Relaxed structures: SrTaNO2

In SrTaNO2, one Sr atom in 8 was replaced by Y, Ba or La. All runs used one cell of 40 atoms, in which the atoms and the lattice relaxed.

Y substituting for Sr in SrTaNO2 (I4cm), 1 in 8, relaxed in r2SCAN+D3(BJ)-ATM:
{"group": "Imm2", "cell": {"a": 7.864, "b": 7.886, "c": 16.582}, "sites": [["N", "8e", 0.2328, 0.2337, 0.7563], ["N", "8e", 0.2447, 0.2533, 0.5066], ["O", "4c", 0.1879, 0, 0.8797], ["O", "4c", 0.1966, 0.5, 0.1271], ["O", "4c", 0.2007, 0.5, 0.6331], ["O", "4c", 0.2032, 0, 0.375], ["O", "4d", 0, 0.1844, 0.6334], ["O", "4d", 0, 0.204, 0.1346], ["O", "4d", 0, 0.2984, 0.3769], ["O", "4d", 0, 0.3027, 0.8855], ["Sr", "2a", 0, 0, 0.0039], ["Sr", "2a", 0, 0, 0.2518], ["Sr", "2a", 0, 0, 0.499], ["Sr", "2b", 0, 0.5, 0.0032], ["Sr", "2b", 0, 0.5, 0.2496], ["Sr", "2b", 0, 0.5, 0.5004], ["Sr", "2b", 0, 0.5, 0.7538], ["Ta", "8e", 0.2468, 0.2481, 0.8722], ["Ta", "8e", 0.2486, 0.2482, 0.6221], ["Y", "2a", 0, 0, 0.7499]]}

Ba substituting for Sr in SrTaNO2 (I4cm), 1 in 8, relaxed in r2SCAN:
{"group": "Imm2", "cell": {"a": 7.923, "b": 7.932, "c": 16.99}, "sites": [["Ba", "2a", 0, 0, 0.7496], ["N", "8e", 0.2449, 0.2441, 0.2403], ["N", "8e", 0.2489, 0.2533, 0.9914], ["O", "4c", 0.2048, 0, 0.3687], ["O", "4c", 0.2068, 0.5, 0.6154], ["O", "4c", 0.2081, 0.5, 0.1195], ["O", "4c", 0.2142, 0, 0.8704], ["O", "4d", 0, 0.2055, 0.1154], ["O", "4d", 0, 0.2116, 0.617], ["O", "4d", 0, 0.2918, 0.867], ["O", "4d", 0, 0.2928, 0.3689], ["Sr", "2a", 0, 0, 0.2515], ["Sr", "2a", 0, 0, 0.5023], ["Sr", "2a", 0, 0, 0.9999], ["Sr", "2b", 0, 0.5, 0.0026], ["Sr", "2b", 0, 0.5, 0.2521], ["Sr", "2b", 0, 0.5, 0.5], ["Sr", "2b", 0, 0.5, 0.7504], ["Ta", "8e", 0.2485, 0.248, 0.1304], ["Ta", "8e", 0.249, 0.2484, 0.3818]]}

Ba substituting for Sr in SrTaNO2 (I4cm), 1 in 8, relaxed in PBEsol:
{"group": "Imm2", "cell": {"a": 7.891, "b": 7.899, "c": 16.76}, "sites": [["Ba", "2a", 0, 0, 0.2487], ["N", "8e", 0.2453, 0.2448, 0.7422], ["N", "8e", 0.2483, 0.2533, 0.4929], ["O", "4c", 0.1987, 0, 0.8695], ["O", "4c", 0.201, 0.5, 0.1166], ["O", "4c", 0.2026, 0.5, 0.6203], ["O", "4c", 0.209, 0, 0.3712], ["O", "4d", 0, 0.1991, 0.6167], ["O", "4d", 0, 0.2068, 0.1173], ["O", "4d", 0, 0.2969, 0.3674], ["O", "4d", 0, 0.2985, 0.8696], ["Sr", "2a", 0, 0, 0.0005], ["Sr", "2a", 0, 0, 0.4983], ["Sr", "2a", 0, 0, 0.7494], ["Sr", "2b", 0, 0.5, 0.2484], ["Sr", "2b", 0, 0.5, 0.5005], ["Sr", "2b", 0, 0.5, 0.7504], ["Sr", "2b", 0, 0.5, 0.9985], ["Ta", "8e", 0.2485, 0.2481, 0.629], ["Ta", "8e", 0.2489, 0.2483, 0.8801]]}

Ba substituting for Sr in SrTaNO2 (I4cm), 1 in 8, relaxed in r2SCAN+D3(BJ)-ATM:
{"group": "Imm2", "cell": {"a": 7.909, "b": 7.919, "c": 16.897}, "sites": [["Ba", "2a", 0, 0, 0.7493], ["N", "8e", 0.245, 0.2442, 0.2409], ["N", "8e", 0.2486, 0.2533, 0.9918], ["O", "4c", 0.2031, 0, 0.3689], ["O", "4c", 0.2054, 0.5, 0.6158], ["O", "4c", 0.2066, 0.5, 0.1198], ["O", "4c", 0.2129, 0, 0.8707], ["O", "4d", 0, 0.2037, 0.1158], ["O", "4d", 0, 0.2106, 0.617], ["O", "4d", 0, 0.2932, 0.8671], ["O", "4d", 0, 0.2943, 0.3691], ["Sr", "2a", 0, 0, 0.2508], ["Sr", "2a", 0, 0, 0.5017], ["Sr", "2a", 0, 0, 0.9994], ["Sr", "2b", 0, 0.5, 0.0019], ["Sr", "2b", 0, 0.5, 0.2515], ["Sr", "2b", 0, 0.5, 0.4995], ["Sr", "2b", 0, 0.5, 0.7497], ["Ta", "8e", 0.2485, 0.248, 0.13], ["Ta", "8e", 0.2489, 0.2483, 0.3814]]}

La substituting for Sr in SrTaNO2 (I4cm), 1 in 8, relaxed in r2SCAN:
{"group": "Imm2", "cell": {"a": 7.919, "b": 7.936, "c": 16.672}, "sites": [["La", "2a", 0, 0, 0.751], ["N", "8e", 0.2415, 0.2429, 0.7571], ["N", "8e", 0.2479, 0.2515, 0.5068], ["O", "4c", 0.1974, 0, 0.8798], ["O", "4c", 0.2038, 0, 0.3784], ["O", "4c", 0.2047, 0.5, 0.1297], ["O", "4c", 0.205, 0.5, 0.6316], ["O", "4d", 0, 0.1993, 0.6321], ["O", "4d", 0, 0.2059, 0.1331], ["O", "4d", 0, 0.2965, 0.8834], ["O", "4d", 0, 0.2965, 0.3796], ["Sr", "2a", 0, 0, 0.0014], ["Sr", "2a", 0, 0, 0.2511], ["Sr", "2a", 0, 0, 0.5003], ["Sr", "2b", 0, 0.5, 0.0017], ["Sr", "2b", 0, 0.5, 0.2501], ["Sr", "2b", 0, 0.5, 0.5008], ["Sr", "2b", 0, 0.5, 0.7517], ["Ta", "8e", 0.2496, 0.2502, 0.8721], ["Ta", "8e", 0.2497, 0.2498, 0.121]]}

La substituting for Sr in SrTaNO2 (I4cm), 1 in 8, relaxed in r2SCAN+D3(BJ)-ATM:
{"group": "Imm2", "cell": {"a": 7.904, "b": 7.921, "c": 16.61}, "sites": [["La", "2a", 0, 0, 0.2513], ["N", "8e", 0.2415, 0.243, 0.2568], ["N", "8e", 0.2481, 0.2515, 0.0065], ["O", "4c", 0.1965, 0, 0.3796], ["O", "4c", 0.2028, 0, 0.8782], ["O", "4c", 0.2037, 0.5, 0.6295], ["O", "4c", 0.2038, 0.5, 0.1314], ["O", "4d", 0, 0.1984, 0.1317], ["O", "4d", 0, 0.2048, 0.633], ["O", "4d", 0, 0.2975, 0.8794], ["O", "4d", 0, 0.2975, 0.3832], ["Sr", "2a", 0, 0, 0.0007], ["Sr", "2a", 0, 0, 0.5017], ["Sr", "2a", 0, 0, 0.7514], ["Sr", "2b", 0, 0.5, 0.0012], ["Sr", "2b", 0, 0.5, 0.2521], ["Sr", "2b", 0, 0.5, 0.502], ["Sr", "2b", 0, 0.5, 0.7504], ["Ta", "8e", 0.2496, 0.2502, 0.3725], ["Ta", "8e", 0.2496, 0.2498, 0.6214]]}
